Relaxed structures: PtPdNi2

In PtPdNi2, every Pd atom was replaced by Fe or Co. Each began in the structure of PtPdNi2, and the atoms and the lattice relaxed within its symmetry.

PtCoNi2 (R3m), held on the lattice of PtPdNi2, spin-polarized, relaxed in PBE (VASP):
{"group": "R3m", "cell": {"a": 2.696, "c": 25.665}, "sites": [["Co", "3a", 0, 0, 0.2454], ["Ni", "3a", 0, 0, 0.5009], ["Ni", "3a", 0, 0, 0.7544], ["Pt", "3a", 0, 0, 0.9993]]}
